Relaxed structures: ScInN2

The Sc and In atoms of ScInN2 were arranged in different patterns on the sites that they share. All patterns used one cell of 12 atoms with 6 of these sites, and the atoms and the lattice relaxed.

ScInN2 (Amm2), relaxed in r2SCAN (VASP):
{"group": "Amm2", "cell": {"a": 4.591, "b": 4.592, "c": 13.779}, "sites": [["In", "2a", 0, 0, 0.9989], ["In", "2b", 0.5, 0, 0.1682], ["In", "2b", 0.5, 0, 0.5007], ["N", "2a", 0, 0, 0.1695], ["N", "2a", 0, 0, 0.5], ["N", "2a", 0, 0, 0.8276], ["N", "2b", 0.5, 0, 0.3347], ["N", "2b", 0.5, 0, 0.6702], ["N", "2b", 0.5, 0, 0.9991], ["Sc", "2a", 0, 0, 0.3325], ["Sc", "2a", 0, 0, 0.6666], ["Sc", "2b", 0.5, 0, 0.832]]}

ScInN2 (Amm2), relaxed in rev-vdW-DF2 (CP2K):
{"group": "Amm2", "cell": {"a": 4.611, "b": 4.612, "c": 13.839}, "sites": [["In", "2a", 0, 0, 0.9983], ["In", "2b", 0.5, 0, 0.1684], ["In", "2b", 0.5, 0, 0.5009], ["N", "2a", 0, 0, 0.1707], ["N", "2a", 0, 0, 0.5003], ["N", "2a", 0, 0, 0.8261], ["N", "2b", 0.5, 0, 0.3349], ["N", "2b", 0.5, 0, 0.6715], ["N", "2b", 0.5, 0, 0.9981], ["Sc", "2a", 0, 0, 0.3321], ["Sc", "2a", 0, 0, 0.6671], ["Sc", "2b", 0.5, 0, 0.8314]]}

ScInN2 (P4/mmm), relaxed in r2SCAN (VASP):
{"group": "P4/mmm", "cell": {"a": 3.238, "c": 4.624}, "sites": [["In", "1b", 0, 0, 0.5], ["N", "1a", 0, 0, 0], ["N", "1d", 0.5, 0.5, 0.5], ["Sc", "1c", 0.5, 0.5, 0]]}

ScInN2 (P4/mmm), relaxed in rev-vdW-DF2 (CP2K):
{"group": "P4/mmm", "cell": {"a": 3.252, "c": 4.646}, "sites": [["In", "1d", 0.5, 0.5, 0.5], ["N", "1b", 0, 0, 0.5], ["N", "1c", 0.5, 0.5, 0], ["Sc", "1a", 0, 0, 0]]}

ScInN2 (Cmmm), relaxed in r2SCAN (VASP):
{"group": "Cmmm", "cell": {"a": 4.611, "b": 13.72, "c": 4.594}, "sites": [["In", "2b", 0, 0.5, 0], ["In", "4j", 0, 0.3324, 0.5], ["N", "2a", 0, 0, 0], ["N", "2c", 0, 0.5, 0.5], ["N", "4i", 0, 0.329, 0], ["N", "4j", 0, 0.1624, 0.5], ["Sc", "2d", 0, 0, 0.5], ["Sc", "4i", 0, 0.1663, 0]]}

ScInN2 (Cmmm), relaxed in rev-vdW-DF2 (CP2K):
{"group": "Cmmm", "cell": {"a": 4.633, "b": 13.776, "c": 4.612}, "sites": [["In", "2b", 0, 0.5, 0], ["In", "4j", 0, 0.3319, 0.5], ["N", "2a", 0, 0, 0], ["N", "2c", 0, 0.5, 0.5], ["N", "4i", 0, 0.3274, 0], ["N", "4j", 0, 0.1608, 0.5], ["Sc", "2d", 0, 0, 0.5], ["Sc", "4i", 0, 0.1661, 0]]}
